Crystal record: C20H8O2 (P21/c)

This crystal was built from C20H8S2 (P21/c) by replacing S by O.

HSE06+D3: hybrid DFT (VASP), gave the structure
r2SCAN+D3(BJ): meta-GGA DFT (our DFT code), relaxed for itself
r2SCAN+D3(BJ)-ATM: meta-GGA DFT (our DFT code), relaxed for itself

Computing times, on virtual CPUs of a shared AMD EPYC server
Method | k-points | One run
HSE06+D3 (VASP) | 2×4×1 | not given
r2SCAN+D3(BJ) (our DFT code) | 3×5×2 | 89 s on 2 CPUs
r2SCAN+D3(BJ)-ATM (our DFT code) | 3×5×2 | 51 s on 2 CPUs
RS-DDH (our DFT code) | 2×3×1 | 95 s on 2 CPUs
One run is the wall time to compute the 60-atom cell from scratch, at fixed geometry with those k-points, plus any analysis of its bands, orbitals and charges, which differs between methods. One run of RS-DDH (our DFT code) leaves out the run for its permittivity. Semilocal runs correct the energies, forces and stresses of HSE06+D3 (VASP) for a coarse k-mesh, and a single run's time leaves them out.

A machine-learned potential finds that this structure, once disturbed, distorts and gains at least 8 meV per atom. The formation energy's elemental references include diamond-cubic C. HSE06+D3 (VASP): In tests on layered crystals, this functional mostly had a layer's own lattice within 1%, but put the layers 2 to 3% too far apart. The HSE06+D3 k-mesh is coarse, which can put its gap about 0.05 eV off.

Monoclinic, P21/c (No. 14), with a = 8.695 Å, b = 4.513 Å, c = 16.252 Å, β = 112.1°
H 4e (0.117, 0.487, 0.0878), 4e (0.621, 0.147, 0.3084), 4e (0.251, 0.104, 0.2518), 4e (0.027, 0.889, 0.2828)
C 4e (0.218, 0.194, 0.0116), 4e (0.226, 0.396, 0.0805), 4e (0.382, 0.491, 0.1417), 4e (0.541, 0.397, 0.1411), 4e (0.715, 0.453, 0.1922), 4e (0.651, 0.080, 0.0561), 4e (0.521, 0.202, 0.0723), 4e (0.369, 0.113, 0.0131), 4e (0.815, 0.125, 0.1023), 4e (0.152, 0.825, 0.3254)
O 4e (0.096, 0.453, 0.4385)

Method | Band gap (eV) | Formation energy (eV/atom) | Volume per atom (Å³)
HSE06+D3 | 2.52 | n/a | 9.85
r2SCAN+D3(BJ) | 1.86 | −0.012 | 9.47
r2SCAN+D3(BJ)-ATM | 1.87 | −0.017 | 9.58

In HSE06+D3 the gap is nearly direct; the valence edge is mainly C p; the conduction edge is mainly C p. The hybrid RS-DDH in our DFT code disagrees on the band gap, giving 3.29 eV. The machine-learned potential SevenNet-0+D3(BJ) has no result, as it relaxes the crystal to another structure.